Relaxed structures: MgZn5O6

In MgZn5O6, one Zn atom in 15 (site 2 of 5) was replaced by Ga or In. All runs used one cell of 36 atoms, in which the atoms and the lattice relaxed.

Ga substituting for Zn (site 2 of 5) in MgZn5O6 (P3m1), 1 in 15, relaxed in PBEsol (VASP):
{"group": "P31m", "cell": {"a": 5.632, "c": 15.634}, "sites": [["Ga", "1a", 0, 0, 0.4997], ["Mg", "1a", 0, 0, 0.8371], ["Mg", "2b", "1/3", "2/3", 0.8357], ["O", "1a", 0, 0, 0.0373], ["O", "1a", 0, 0, 0.3793], ["O", "1a", 0, 0, 0.7093], ["O", "2b", "1/3", "2/3", 0.0384], ["O", "2b", "1/3", "2/3", 0.3741], ["O", "2b", "1/3", "2/3", 0.7073], ["O", "3c", 0, 0.6659, 0.8714], ["O", "3c", 0, 0.6679, 0.2061], ["O", "3c", 0, 0.6823, 0.5394], ["Zn", "1a", 0, 0, 0.164], ["Zn", "2b", "1/3", "2/3", 0.1652], ["Zn", "2b", "1/3", "2/3", 0.4996], ["Zn", "3c", 0, 0.6637, 0.3314], ["Zn", "3c", 0, 0.6658, 0.9987], ["Zn", "3c", 0, 0.6679, 0.67]]}

In substituting for Zn (site 2 of 5) in MgZn5O6 (P3m1), 1 in 15, relaxed in PBEsol (VASP):
{"group": "P31m", "cell": {"a": 5.666, "c": 15.708}, "sites": [["In", "1a", 0, 0, 0.5012], ["Mg", "1a", 0, 0, 0.8357], ["Mg", "2b", "1/3", "2/3", 0.8392], ["O", "1a", 0, 0, 0.0383], ["O", "1a", 0, 0, 0.367], ["O", "1a", 0, 0, 0.7073], ["O", "2b", "1/3", "2/3", 0.0363], ["O", "2b", "1/3", "2/3", 0.3723], ["O", "2b", "1/3", "2/3", 0.7123], ["O", "3c", 0, 0.6502, 0.5447], ["O", "3c", 0, 0.6653, 0.203], ["O", "3c", 0, 0.6685, 0.8724], ["Zn", "1a", 0, 0, 0.1648], ["Zn", "2b", "1/3", "2/3", 0.1627], ["Zn", "2b", "1/3", "2/3", 0.498], ["Zn", "3c", 0, 0.6601, 0.3281], ["Zn", "3c", 0, 0.6615, 0.6735], ["Zn", "3c", 0, 0.6685, 0.999]]}
